Tetragonal Ti4AlAg3 from first principles

Ti4AlAg3 was modelled from TiAl (P4/mmm) by replacing 75% of the Al by Ag in an ordered pattern.

Structure relaxed by r2SCAN in our DFT code. Also run on that structure: RPA@r2SCAN (VASP). Relaxed separately: the hybrid HSE06 (our DFT code) and PBEsol (our DFT code).

Computing times, on virtual CPUs of a shared AMD EPYC server
Method | k-points | One run
r2SCAN (our DFT code) | 9×9×9 | 53 s on 1 CPU
PBEsol (our DFT code) | 9×9×9 | 40 s on 1 CPU
HSE06 (our DFT code) | 7×7×7 | 66 s on 8 CPUs
RPA@r2SCAN (VASP) | n/a | not given
One run is the wall time to compute the 8-atom cell from scratch, at fixed geometry with those k-points, plus any analysis of its bands, orbitals and charges, which differs between methods. The RPA's time for a cell covers about twenty starts of its program, on the primitive cell and several k-meshes, which count as one run.

The RPA's numerical error is about 5 meV per atom in a crystal with a clear gap and 15 in one without, or at times three times that, so it doesn't resolve smaller differences. HSE06 tends to make a metal's bands too wide and its moments too large, so a GGA is often nearer to measurement. The density of states is a broadened average over interpolated bands, and can be 20% or more from the value at the Fermi level itself.

The crystal is tetragonal (I4/mmm). Its primitive cell in POSCAR format:
Ti4AlAg3
1.0
0 5.6279 0
-5.6279 0 0
2.8139 2.8139 4.1974
Ag Al Ti
3 1 4
Direct
0 0 0.5
0 0.5 0.5
0.5 0 0.5
0.5 0.5 0.5
0 0 0
0 0.5 0
0.5 0 0
0.5 0.5 0

At 0 K, r2SCAN finds no imaginary vibration at the zone centre, though HSE06 finds it unstable against strain. Its r2SCAN energy of mixing from TiAl and TiAg in the P4/mmm structure is +5 meV/atom. In RPA@r2SCAN (VASP), at the r2SCAN geometry, this crystal's energy of mixing from TiAl and TiAg in the P4/mmm structure is 1.4 meV/atom.

Property | Method and value
Formation energy (eV/atom) | r2SCAN gives −0.016, HSE06 gives 0.051, PBEsol gives −0.069, RPA@r2SCAN gives −0.009
Volume per atom (Å³) | r2SCAN gives 16.62, HSE06 gives 16.72, PBEsol gives 16.18
Bulk modulus (GPa) | PBEsol gives 127
Density of states within 0.4 eV of E_F (states/eV per atom) | r2SCAN gives 1.13, HSE06 gives 0.87, PBEsol gives 1.16
Shear modulus (GPa) | PBEsol gives 41
Debye temperature from elasticity (K) | PBEsol gives 321

It has no band gap in r2SCAN, and the states at the Fermi level are mainly Ti d. It has none in HSE06 either.